Trigonal InYO3 from first principles

InYO3 was built from LaScO3 (P3m1; itself made from La2O3 by substitution) by replacing Sc by Y, then replacing La by In.

Method
PBEsol: plane-wave DFT (VASP), gave the structure
G0W0@PBE: many-body GW (ABINIT), at the PBEsol geometry
MACE-MPA-0: machine-learned potential, relaxed for itself
r2SCAN: meta-GGA DFT (GPAW), at the PBEsol geometry

Computing times, on virtual CPUs of a shared server
Method | k-points | One run
PBEsol (VASP) | 8×8×5 | not given
r2SCAN (GPAW) | 8×8×5 | 2.7 min on 2 CPUs
HSE06@PBE (GPAW) | 5×5×3 | 1.8 min on 2 CPUs
G0W0@PBE (ABINIT) | 4×4×2 | not given
MACE-MPA-0 | n/a | under 1 s on 1 CPU
One run is the wall time to compute the 5-atom cell from scratch, at fixed geometry with those k-points, plus any analysis of its bands, orbitals and charges, which differs between methods.

A machine-learned potential finds that this structure, once disturbed, distorts and gains at least 98 meV per atom. The G0W0@PBE gap is rough, as its k-mesh is coarse.

Structure
The crystal is trigonal, P3m1 (No. 156), with a = 3.549 Å, c = 5.858 Å. Its sites are O 1b (1/3, 2/3, 0.356), 1a (0, 0, 0.658), 1c (2/3, 1/3, 0.002); Y 1a (0, 0, 0.235); In 1b (1/3, 2/3, 0.749). Y has 7 O at 2.17 to 2.48 Å; In has 7 O at 2.12 to 2.53 Å.

Stability
At 0 K, PBEsol finds it unstable against strain.

Properties
Band gap (eV): PBEsol gives 1.98, G0W0@PBE gives 3.16, r2SCAN gives 2.61
Formation energy (eV/atom): PBEsol gives −2.571, MACE-MPA-0 gives −2.598
Volume per atom (Å³): PBEsol gives 12.78, MACE-MPA-0 gives 13.44
Mean static permittivity: PBEsol gives 23.5
Harmonic-mean electron mass (m_e): PBEsol gives 0.301
Mean electronic permittivity: PBEsol gives 5.05
Highest TO phonon at Γ (cm⁻¹): PBEsol gives 501, MACE-MPA-0 gives 478

In PBEsol the gap is direct; the valence edge is mainly O p; the conduction edge is mainly In s, O s and O p.